Relaxed structures: Hf3S2Se2Te2

In Hf3S2Se2Te2, every Hf atom was replaced by Zr or Sn. Each began in the structure of Hf3S2Se2Te2, and the atoms and the lattice relaxed within its symmetry.

Hf3S2Se2Te2 (P3m1), relaxed in vdW-DF (SIESTA):
{"group": "P3m1", "cell": {"a": 3.864, "c": 20.01}, "sites": [["Hf", "1c", "2/3", "1/3", 0.015], ["Hf", "1c", "2/3", "1/3", 0.3236], ["Hf", "1c", "2/3", "1/3", 0.6614], ["S", "1a", 0, 0, 0.0797], ["S", "1b", "1/3", "2/3", 0.594], ["Se", "1a", 0, 0, 0.7412], ["Se", "1b", "1/3", "2/3", 0.2475], ["Te", "1a", 0, 0, 0.4183], ["Te", "1b", "1/3", "2/3", 0.9193]]}

Zr3S2Se2Te2 (P3m1), relaxed in rev-vdW-DF2 (VASP):
{"group": "P3m1", "cell": {"a": 3.775, "c": 18.833}, "sites": [["S", "1a", 0, 0, 0.085], ["S", "1b", "1/3", "2/3", 0.5884], ["Se", "1a", 0, 0, 0.7479], ["Se", "1b", "1/3", "2/3", 0.2414], ["Te", "1a", 0, 0, 0.4257], ["Te", "1b", "1/3", "2/3", 0.9117], ["Zr", "1c", "2/3", "1/3", 0.0148], ["Zr", "1c", "2/3", "1/3", 0.3233], ["Zr", "1c", "2/3", "1/3", 0.6618]]}

Zr3S2Se2Te2 (P3m1), relaxed in vdW-DF (SIESTA):
{"group": "P3m1", "cell": {"a": 3.89, "c": 20.103}, "sites": [["S", "1a", 0, 0, 0.0806], ["S", "1b", "1/3", "2/3", 0.5937], ["Se", "1a", 0, 0, 0.7419], ["Se", "1b", "1/3", "2/3", 0.2462], ["Te", "1a", 0, 0, 0.4184], ["Te", "1b", "1/3", "2/3", 0.9192], ["Zr", "1c", "2/3", "1/3", 0.0161], ["Zr", "1c", "2/3", "1/3", 0.3226], ["Zr", "1c", "2/3", "1/3", 0.6613]]}

Sn3S2Se2Te2 (P3m1), relaxed in rev-vdW-DF2 (VASP):
{"group": "P3m1", "cell": {"a": 3.865, "c": 18.75}, "sites": [["S", "1a", 0, 0, 0.0924], ["S", "1b", "1/3", "2/3", 0.5847], ["Se", "1a", 0, 0, 0.7477], ["Se", "1b", "1/3", "2/3", 0.2371], ["Sn", "1c", "2/3", "1/3", 0.0153], ["Sn", "1c", "2/3", "1/3", 0.3226], ["Sn", "1c", "2/3", "1/3", 0.6622], ["Te", "1a", 0, 0, 0.4258], ["Te", "1b", "1/3", "2/3", 0.9123]]}

Sn3S2Se2Te2 (P3m1), relaxed in vdW-DF (SIESTA):
{"group": "P3m1", "cell": {"a": 4.012, "c": 20.081}, "sites": [["S", "1a", 0, 0, 0.088], ["S", "1b", "1/3", "2/3", 0.5886], ["Se", "1a", 0, 0, 0.7422], ["Se", "1b", "1/3", "2/3", 0.2422], ["Sn", "1c", "2/3", "1/3", 0.0153], ["Sn", "1c", "2/3", "1/3", 0.3232], ["Sn", "1c", "2/3", "1/3", 0.6616], ["Te", "1a", 0, 0, 0.4202], ["Te", "1b", "1/3", "2/3", 0.9187]]}
